Relaxed structures: Au3Ag12Cu

In Au3Ag12Cu, one Au atom in 6 (site 1 of 2) was replaced by Ni, Pd or Hg. All runs used one cell of 32 atoms, in which the atoms and the lattice relaxed.

Au3Ag12Cu (P4/mmm), relaxed in r2SCAN:
{"group": "P4/mmm", "cell": {"a": 4.107, "c": 16.113}, "sites": [["Ag", "1c", 0.5, 0.5, 0], ["Ag", "1d", 0.5, 0.5, 0.5], ["Ag", "2h", 0.5, 0.5, 0.2453], ["Ag", "4i", 0, 0.5, 0.1181], ["Ag", "4i", 0, 0.5, 0.3726], ["Au", "1b", 0, 0, 0.5], ["Au", "2g", 0, 0, 0.2454], ["Cu", "1a", 0, 0, 0]]}

Au3Ag12Cu (P4/mmm), relaxed in PBEsol:
{"group": "P4/mmm", "cell": {"a": 4.054, "c": 15.97}, "sites": [["Ag", "1c", 0.5, 0.5, 0], ["Ag", "1d", 0.5, 0.5, 0.5], ["Ag", "2h", 0.5, 0.5, 0.2455], ["Ag", "4i", 0, 0.5, 0.1185], ["Ag", "4i", 0, 0.5, 0.3728], ["Au", "1b", 0, 0, 0.5], ["Au", "2g", 0, 0, 0.2459], ["Cu", "1a", 0, 0, 0]]}

Au3Ag12Cu (P4/mmm), relaxed in HSE06:
{"group": "P4/mmm", "cell": {"a": 4.149, "c": 16.124}, "sites": [["Ag", "1c", 0.5, 0.5, 0], ["Ag", "1d", 0.5, 0.5, 0.5], ["Ag", "2h", 0.5, 0.5, 0.2459], ["Ag", "4i", 0, 0.5, 0.1191], ["Ag", "4i", 0, 0.5, 0.3729], ["Au", "1b", 0, 0, 0.5], ["Au", "2g", 0, 0, 0.246], ["Cu", "1a", 0, 0, 0]]}

Ni substituting for Au (site 1 of 2) in Au3Ag12Cu (P4/mmm), 1 in 6, relaxed in r2SCAN:
{"group": "I4/mmm", "cell": {"a": 5.773, "c": 32.184}, "sites": [["Ag", "4c", 0, 0.5, 0], ["Ag", "4d", 0, 0.5, 0.25], ["Ag", "8g", 0, 0.5, 0.126], ["Ag", "16m", 0.2454, 0.2454, 0.0616], ["Ag", "16m", 0.2496, 0.2496, 0.3097], ["Au", "2b", 0, 0, 0.5], ["Au", "4e", 0, 0, 0.1265], ["Au", "4e", 0, 0, 0.3747], ["Cu", "4e", 0, 0, 0.2501], ["Ni", "2a", 0, 0, 0]]}

Ni substituting for Au (site 1 of 2) in Au3Ag12Cu (P4/mmm), 1 in 6, relaxed in PBEsol:
{"group": "I4/mmm", "cell": {"a": 5.688, "c": 32.045}, "sites": [["Ag", "4c", 0, 0.5, 0], ["Ag", "4d", 0, 0.5, 0.25], ["Ag", "8g", 0, 0.5, 0.1259], ["Ag", "16m", 0.246, 0.246, 0.0616], ["Ag", "16m", 0.2497, 0.2497, 0.3099], ["Au", "2b", 0, 0, 0.5], ["Au", "4e", 0, 0, 0.1263], ["Au", "4e", 0, 0, 0.3747], ["Cu", "4e", 0, 0, 0.25], ["Ni", "2a", 0, 0, 0]]}

Ni substituting for Au (site 1 of 2) in Au3Ag12Cu (P4/mmm), 1 in 6, relaxed in HSE06:
{"group": "I4/mmm", "cell": {"a": 5.892, "c": 31.593}, "sites": [["Ag", "4c", 0, 0.5, 0], ["Ag", "4d", 0, 0.5, 0.25], ["Ag", "8g", 0, 0.5, 0.1259], ["Ag", "16m", 0.2452, 0.2452, 0.0615], ["Ag", "16m", 0.2495, 0.2495, 0.3102], ["Au", "2b", 0, 0, 0.5], ["Au", "4e", 0, 0, 0.1262], ["Au", "4e", 0, 0, 0.3749], ["Cu", "4e", 0, 0, 0.2499], ["Ni", "2a", 0, 0, 0]]}

Pd substituting for Au (site 1 of 2) in Au3Ag12Cu (P4/mmm), 1 in 6, relaxed in r2SCAN:
{"group": "I4/mmm", "cell": {"a": 5.787, "c": 32.269}, "sites": [["Ag", "4c", 0, 0.5, 0], ["Ag", "4d", 0, 0.5, 0.25], ["Ag", "8g", 0, 0.5, 0.127], ["Ag", "16m", 0.2485, 0.2485, 0.063], ["Ag", "16m", 0.25, 0.25, 0.1907], ["Au", "2b", 0, 0, 0.5], ["Au", "4e", 0, 0, 0.1268], ["Au", "4e", 0, 0, 0.3732], ["Cu", "4e", 0, 0, 0.2501], ["Pd", "2a", 0, 0, 0]]}

Pd substituting for Au (site 1 of 2) in Au3Ag12Cu (P4/mmm), 1 in 6, relaxed in PBEsol:
{"group": "I4/mmm", "cell": {"a": 5.695, "c": 32.192}, "sites": [["Ag", "4c", 0, 0.5, 0], ["Ag", "4d", 0, 0.5, 0.25], ["Ag", "8g", 0, 0.5, 0.1268], ["Ag", "16m", 0.2487, 0.2487, 0.0629], ["Ag", "16m", 0.25, 0.25, 0.3096], ["Au", "2b", 0, 0, 0.5], ["Au", "4e", 0, 0, 0.1266], ["Au", "4e", 0, 0, 0.3735], ["Cu", "4e", 0, 0, 0.2501], ["Pd", "2a", 0, 0, 0]]}

Pd substituting for Au (site 1 of 2) in Au3Ag12Cu (P4/mmm), 1 in 6, relaxed in HSE06:
{"group": "I4/mmm", "cell": {"a": 5.893, "c": 31.789}, "sites": [["Ag", "4c", 0, 0.5, 0], ["Ag", "4d", 0, 0.5, 0.25], ["Ag", "8g", 0, 0.5, 0.1269], ["Ag", "16m", 0.2486, 0.2486, 0.0629], ["Ag", "16m", 0.2499, 0.2499, 0.1903], ["Au", "2b", 0, 0, 0.5], ["Au", "4e", 0, 0, 0.1265], ["Au", "4e", 0, 0, 0.3734], ["Cu", "4e", 0, 0, 0.25], ["Pd", "2a", 0, 0, 0]]}

Hg substituting for Au (site 1 of 2) in Au3Ag12Cu (P4/mmm), 1 in 6, relaxed in r2SCAN:
{"group": "I4/mmm", "cell": {"a": 5.837, "c": 32.13}, "sites": [["Ag", "4c", 0, 0.5, 0], ["Ag", "4d", 0, 0.5, 0.25], ["Ag", "8g", 0, 0.5, 0.1278], ["Ag", "16m", 0.2481, 0.2481, 0.4354], ["Ag", "16m", 0.2495, 0.2495, 0.1912], ["Au", "2b", 0, 0, 0.5], ["Au", "4e", 0, 0, 0.1275], ["Au", "4e", 0, 0, 0.3715], ["Cu", "4e", 0, 0, 0.2501], ["Hg", "2a", 0, 0, 0]]}

Hg substituting for Au (site 1 of 2) in Au3Ag12Cu (P4/mmm), 1 in 6, relaxed in PBEsol:
{"group": "I4/mmm", "cell": {"a": 5.765, "c": 31.769}, "sites": [["Ag", "4c", 0, 0.5, 0], ["Ag", "4d", 0, 0.5, 0.25], ["Ag", "8g", 0, 0.5, 0.1277], ["Ag", "16m", 0.2483, 0.2483, 0.4356], ["Ag", "16m", 0.2496, 0.2496, 0.191], ["Au", "2b", 0, 0, 0.5], ["Au", "4e", 0, 0, 0.1274], ["Au", "4e", 0, 0, 0.3718], ["Cu", "4e", 0, 0, 0.2501], ["Hg", "2a", 0, 0, 0]]}

Hg substituting for Au (site 1 of 2) in Au3Ag12Cu (P4/mmm), 1 in 6, relaxed in HSE06:
{"group": "I4/mmm", "cell": {"a": 5.876, "c": 32.371}, "sites": [["Ag", "4c", 0, 0.5, 0], ["Ag", "4d", 0, 0.5, 0.25], ["Ag", "8g", 0, 0.5, 0.1275], ["Ag", "16m", 0.2482, 0.2482, 0.4356], ["Ag", "16m", 0.2495, 0.2495, 0.1906], ["Au", "2b", 0, 0, 0.5], ["Au", "4e", 0, 0, 0.1271], ["Au", "4e", 0, 0, 0.372], ["Cu", "4e", 0, 0, 0.2501], ["Hg", "2a", 0, 0, 0]]}
